Relaxed structures: Si5GeN8

In Si5GeN8, one Si atom in 10 (site 1 of 5) was replaced by Al, In or Ce. All runs used one cell of 28 atoms, in which the atoms and the lattice relaxed.

Al substituting for Si (site 1 of 5) in Si5GeN8 (Pm), 1 in 10, spin-polarized, relaxed in PBE (VASP):
28
Lattice="0 -5.936 0 7.7964 0 -0.0165 -3.8995 2.968 6.7428" pbc="T T T"
N 5.35 -5.199 0.197
N 5.35 -2.221 0.197
Si 5.351 -3.71 1.175
Si 5.296 -0.742 1.175
Al 2.255 -3.71 1.614
Si 2.219 -0.742 1.582
N 1.381 -2.155 2.047
N 1.381 0.671 2.047
N -0.996 -3.71 2.194
N 3.872 -0.742 2.229
N 3.997 -3.71 2.257
N -1.093 -0.742 2.25
Si -0.198 -2.212 2.7
Si -0.198 0.728 2.7
Si 4.096 -3.71 3.977
Si 4.073 -0.742 3.979
N 0.058 -2.243 4.438
N 0.058 0.759 4.438
N 4.87 -2.223 4.452
N 4.87 0.739 4.452
N 2.493 -3.71 4.714
N 2.489 -0.742 4.744
Si 1.647 -2.23 5.178
Si 1.647 0.746 5.178
Ge -1.421 -2.221 5.554
Ge -1.421 0.737 5.554
N -1.426 -0.742 6.549
N -1.446 2.226 6.599

Al substituting for Si (site 1 of 5) in Si5GeN8 (Pm), 1 in 10, spin-polarized, relaxed in r2SCAN (VASP):
28
Lattice="0 -5.8905 0 7.736 0 -0.0209 -3.8732 2.9452 6.6975" pbc="T T T"
N 5.306 -5.159 0.195
N 5.306 -2.204 0.195
Si 5.313 -3.682 1.162
Si 5.257 -0.736 1.165
Al 2.229 -3.682 1.591
Si 2.199 -0.736 1.564
N 1.37 -2.138 2.032
N 1.37 0.665 2.032
N -0.991 -3.682 2.183
N 3.961 -3.682 2.238
N -1.084 -0.736 2.238
N 3.842 -0.736 2.211
Si -0.196 -2.195 2.682
Si -0.196 0.723 2.682
Si 4.038 -0.736 3.95
Si 4.06 -3.682 3.952
N 0.055 -2.227 4.408
N 4.832 -2.206 4.414
N 4.832 0.733 4.414
N 0.055 0.754 4.408
N 2.472 -3.682 4.684
N 2.467 -0.736 4.71
Si 1.632 -2.212 5.144
Si 1.632 0.74 5.144
Ge -1.412 -2.205 5.513
Ge -1.412 0.732 5.513
N -1.418 -0.736 6.498
N -1.438 2.209 6.55

In substituting for Si (site 1 of 5) in Si5GeN8 (Pm), 1 in 10, spin-polarized, relaxed in PBE (VASP):
28
Lattice="0 -6.0127 0 7.9284 0 -0.0525 -3.9968 3.0063 6.7688" pbc="T T T"
N 5.438 -5.274 0.178
N 5.438 -2.242 0.178
Si 5.495 -3.758 1.14
Si 5.322 -0.752 1.17
Si 2.222 -0.752 1.522
In 2.297 -3.758 1.689
N 1.265 -2.054 1.985
N 1.265 0.551 1.985
N -0.976 -3.758 2.168
N 3.869 -0.752 2.225
N 4.252 -3.758 2.333
N -1.22 -0.752 2.32
Si -0.26 -2.218 2.693
Si -0.26 0.715 2.693
Si 4.175 -3.758 4.048
Si 4.094 -0.752 3.995
N 0.058 -2.304 4.412
N 0.058 0.801 4.412
N 4.899 -2.235 4.514
N 4.899 0.732 4.514
N 2.514 -3.758 4.691
N 2.491 -0.752 4.755
Si 1.643 -2.262 5.175
Si 1.643 0.759 5.175
Ge -1.427 -2.261 5.518
Ge -1.427 0.758 5.518
N -1.286 -0.752 6.441
N -1.437 2.255 6.578

In substituting for Si (site 1 of 5) in Si5GeN8 (Pm), 1 in 10, spin-polarized, relaxed in r2SCAN (VASP):
28
Lattice="0 -5.9694 0 7.8732 0 -0.053 -3.9698 2.9847 6.7132" pbc="T T T"
N 5.397 -5.236 0.178
N 5.397 -2.226 0.178
Si 5.47 -3.731 1.126
Si 5.289 -0.746 1.162
Si 2.206 -0.746 1.505
In 2.279 -3.731 1.677
N 1.258 -2.038 1.968
N 1.258 0.546 1.968
N -0.966 -3.731 2.151
N 3.844 -0.746 2.207
N 4.226 -3.731 2.316
N -1.21 -0.746 2.301
Si -0.256 -2.2 2.672
Si -0.256 0.708 2.672
Si 4.144 -3.731 4.026
Si 4.063 -0.746 3.966
N 0.056 -2.283 4.377
N 0.056 0.791 4.377
N 4.866 -2.22 4.474
N 4.866 0.727 4.474
N 2.492 -3.731 4.649
N 2.472 -0.746 4.716
Si 1.627 -2.244 5.13
Si 1.627 0.752 5.13
Ge -1.415 -2.247 5.469
Ge -1.415 0.755 5.469
N -1.297 -0.746 6.385
N -1.427 2.239 6.52
